Relaxed structures: Ge2SSe

In Ge2SSe, every Ge atom was replaced by Cd, Sn or Pb. Each began in the structure of Ge2SSe, and the atoms and the lattice relaxed within its symmetry.

Ge2SSe (Pmc21), relaxed in r2SCAN+rVV10 (our DFT code):
{"group": "Pmc2_1", "cell": {"a": 3.706, "b": 4.494, "c": 10.754}, "sites": [["Ge", "2a", 0, 0.1447, 0.6274], ["Ge", "2b", 0.5, 0.3907, 0.3785], ["S", "2a", 0, 0.2613, 0.8469], ["Se", "2b", 0.5, 0.2378, 0.1472]]}

Ge2SSe (Pmc21), relaxed in LDA (CP2K):
{"group": "Pmc2_1", "cell": {"a": 3.719, "b": 4.222, "c": 10.397}, "sites": [["Ge", "2a", 0, 0.1529, 0.6226], ["Ge", "2b", 0.5, 0.3894, 0.3848], ["S", "2a", 0, 0.2432, 0.8507], ["Se", "2b", 0.5, 0.2519, 0.1418]]}

Cd2SSe (P4/mmm), relaxed in r2SCAN+rVV10 (our DFT code):
{"group": "P4/mmm", "cell": {"a": 3.924, "c": 5.541}, "sites": [["Cd", "1a", 0, 0, 0], ["Cd", "1d", 0.5, 0.5, 0.5], ["S", "1b", 0, 0, 0.5], ["Se", "1c", 0.5, 0.5, 0]]}

Cd2SSe (P4/mmm), relaxed in rVV10 (our DFT code):
{"group": "P4/mmm", "cell": {"a": 3.996, "c": 5.655}, "sites": [["Cd", "1a", 0, 0, 0], ["Cd", "1d", 0.5, 0.5, 0.5], ["S", "1b", 0, 0, 0.5], ["Se", "1c", 0.5, 0.5, 0]]}

Cd2SSe (P4/mmm), relaxed in LDA (CP2K):
{"group": "P4/mmm", "cell": {"a": 3.883, "c": 5.496}, "sites": [["Cd", "1a", 0, 0, 0], ["Cd", "1d", 0.5, 0.5, 0.5], ["S", "1b", 0, 0, 0.5], ["Se", "1c", 0.5, 0.5, 0]]}

Sn2SSe (Pmc21), relaxed in r2SCAN+rVV10 (our DFT code):
{"group": "Pmc2_1", "cell": {"a": 4.034, "b": 4.538, "c": 11.339}, "sites": [["S", "2a", 0, 0.2371, 0.849], ["Se", "2b", 0.5, 0.2632, 0.1451], ["Sn", "2a", 0, 0.1452, 0.621], ["Sn", "2b", 0.5, 0.3927, 0.3848]]}

Sn2SSe (Pmc21), relaxed in rVV10 (our DFT code):
{"group": "Pmc2_1", "cell": {"a": 4.15, "b": 4.539, "c": 11.658}, "sites": [["S", "2a", 0, 0.2227, 0.8506], ["Se", "2b", 0.5, 0.2769, 0.1432], ["Sn", "2a", 0, 0.1427, 0.6239], ["Sn", "2b", 0.5, 0.3968, 0.3823]]}

Sn2SSe (Pmc21), relaxed in LDA (CP2K):
{"group": "Pmc2_1", "cell": {"a": 4.013, "b": 4.362, "c": 11.136}, "sites": [["S", "2a", 0, 0.226, 0.8522], ["Se", "2b", 0.5, 0.2729, 0.1416], ["Sn", "2a", 0, 0.1519, 0.6203], ["Sn", "2b", 0.5, 0.3854, 0.3858]]}

Pb2SSe (P4mm), relaxed in r2SCAN+rVV10 (our DFT code):
{"group": "P4mm", "cell": {"a": 4.269, "c": 6.077}, "sites": [["Pb", "1a", 0, 0, 0.2623], ["Pb", "1b", 0.5, 0.5, 0.7523], ["S", "1a", 0, 0, 0.7401], ["Se", "1b", 0.5, 0.5, 0.2453]]}

Pb2SSe (P4mm), relaxed in LDA (CP2K):
{"group": "P4mm", "cell": {"a": 4.171, "c": 5.949}, "sites": [["Pb", "1a", 0, 0, 0.2641], ["Pb", "1b", 0.5, 0.5, 0.7534], ["S", "1a", 0, 0, 0.7396], ["Se", "1b", 0.5, 0.5, 0.2429]]}
